Relaxed structures: YCoNi4

In YCoNi4, every Co atom was replaced by Cu or Zn. Each began in the structure of YCoNi4, and the atoms and the lattice relaxed within its symmetry.

YCoNi4 (Cmmm), spin-polarized, relaxed in PBE (SIESTA):
{"group": "Cmmm", "cell": {"a": 4.949, "b": 8.371, "c": 3.963}, "sites": [["Co", "2c", 0, 0.5, 0.5], ["Ni", "4f", 0.25, 0.25, 0.5], ["Ni", "4i", 0, 0.337, 0], ["Y", "2a", 0, 0, 0]]}

YCuNi4 (Cmmm), relaxed in PBE (SIESTA):
{"group": "Cmmm", "cell": {"a": 4.858, "b": 8.594, "c": 3.978}, "sites": [["Cu", "2c", 0, 0.5, 0.5], ["Ni", "4f", 0.25, 0.25, 0.5], ["Ni", "4i", 0, 0.3253, 0], ["Y", "2a", 0, 0, 0]]}

YZnNi4 (Cmmm), relaxed in PBE (SIESTA):
{"group": "Cmmm", "cell": {"a": 4.911, "b": 8.608, "c": 4.012}, "sites": [["Ni", "4f", 0.25, 0.25, 0.5], ["Ni", "4i", 0, 0.3242, 0], ["Y", "2a", 0, 0, 0], ["Zn", "2c", 0, 0.5, 0.5]]}
